Relaxed structures: Pd4Te

Films of Pd4Te with (001) faces were cut to different thicknesses. Each has the bulk's composition, and bare surfaces. The in-plane lattice was held at the bulk's, and all atoms relaxed.

The (001) surface of Pd4Te (P-421c), 5.7 Å film, relaxed in r2SCAN:
10
Lattice="5.4486 0 0 0 5.4486 0 0 0 17.5454" pbc="T T F"
Pd 0.516 1.429 6.699
Pd 4.932 4.019 6.699
Te 2.724 2.724 7.108
Pd 3.937 0.649 8.247
Pd 1.512 4.8 8.247
Pd 1.212 2.076 9.299
Pd 4.236 3.373 9.299
Te 0 0 10.437
Pd 3.241 1.295 10.847
Pd 2.208 4.154 10.847

The (001) surface of Pd4Te (P-421c), 5.7 Å film, relaxed in PBEsol:
10
Lattice="5.3855 0 0 0 5.3855 0 0 0 17.5454" pbc="T T F"
Pd 0.491 1.397 6.714
Pd 4.895 3.989 6.714
Te 2.693 2.693 7.093
Pd 3.886 0.636 8.271
Pd 1.5 4.749 8.271
Pd 1.193 2.056 9.274
Pd 4.192 3.329 9.274
Te 0 0 10.453
Pd 3.183 1.296 10.831
Pd 2.202 4.09 10.831

The (001) surface of Pd4Te (P-421c), 8.6 Å film, relaxed in r2SCAN:
15
Lattice="5.4486 0 0 0 5.4486 0 0 0 20.4179" pbc="T T F"
Pd 0.504 1.401 6.771
Pd 4.945 4.048 6.771
Te 2.724 2.724 7.004
Pd 3.841 0.699 8.251
Pd 1.607 4.75 8.251
Pd 1.335 2.103 9.302
Pd 4.114 3.345 9.302
Te 0 0 10.209
Pd 3.345 1.335 11.116
Pd 2.103 4.114 11.116
Pd 0.699 1.607 12.167
Pd 4.75 3.841 12.167
Te 2.724 2.724 13.414
Pd 4.048 0.504 13.647
Pd 1.401 4.945 13.647

The (001) surface of Pd4Te (P-421c), 8.6 Å film, relaxed in PBEsol:
15
Lattice="5.3855 0 0 0 5.3855 0 0 0 20.4179" pbc="T T F"
Pd 0.485 1.376 6.801
Pd 4.9 4.009 6.801
Te 2.693 2.693 7.015
Pd 3.792 0.686 8.272
Pd 1.593 4.7 8.272
Pd 1.316 2.092 9.307
Pd 4.07 3.294 9.307
Te 0 0 10.209
Pd 3.294 1.316 11.111
Pd 2.092 4.07 11.111
Pd 0.686 1.593 12.146
Pd 4.7 3.792 12.146
Te 2.693 2.693 13.403
Pd 4.009 0.485 13.617
Pd 1.376 4.9 13.617

The (001) surface of Pd4Te (P-421c), 14.4 Å film, relaxed in r2SCAN:
25
Lattice="5.4486 0 0 0 5.4486 0 0 0 26.1631" pbc="T T F"
Pd 0.509 1.408 6.764
Pd 4.94 4.041 6.764
Te 2.724 2.724 6.977
Pd 3.829 0.708 8.214
Pd 1.62 4.741 8.214
Pd 1.322 2.12 9.312
Pd 4.126 3.328 9.312
Te 0 0 10.138
Pd 3.333 1.237 11.061
Pd 2.116 4.211 11.061
Pd 0.597 1.47 12.215
Pd 4.852 3.978 12.215
Te 2.724 2.724 13.082
Pd 3.978 0.597 13.948
Pd 1.47 4.852 13.948
Pd 1.237 2.116 15.102
Pd 4.211 3.333 15.102
Te 0 0 16.026
Pd 3.328 1.322 16.851
Pd 2.12 4.126 16.851
Pd 0.708 1.62 17.949
Pd 4.741 3.829 17.949
Te 2.724 2.724 19.187
Pd 4.041 0.509 19.399
Pd 1.408 4.94 19.399

The (001) surface of Pd4Te (P-421c), 14.4 Å film, relaxed in PBEsol:
25
Lattice="5.3855 0 0 0 5.3855 0 0 0 26.1631" pbc="T T F"
Pd 0.49 1.382 6.81
Pd 4.895 4.004 6.81
Te 2.693 2.693 7.005
Pd 3.781 0.695 8.253
Pd 1.605 4.691 8.253
Pd 1.303 2.107 9.331
Pd 4.082 3.278 9.331
Te 0 0 10.161
Pd 3.281 1.229 11.067
Pd 2.104 4.157 11.067
Pd 0.579 1.45 12.226
Pd 4.806 3.935 12.226
Te 2.693 2.693 13.082
Pd 3.935 0.579 13.937
Pd 1.45 4.806 13.937
Pd 1.229 2.104 15.096
Pd 4.157 3.281 15.096
Te 0 0 16.002
Pd 3.278 1.303 16.832
Pd 2.107 4.082 16.832
Pd 0.695 1.605 17.91
Pd 4.691 3.781 17.91
Te 2.693 2.693 19.158
Pd 4.004 0.49 19.353
Pd 1.382 4.895 19.353
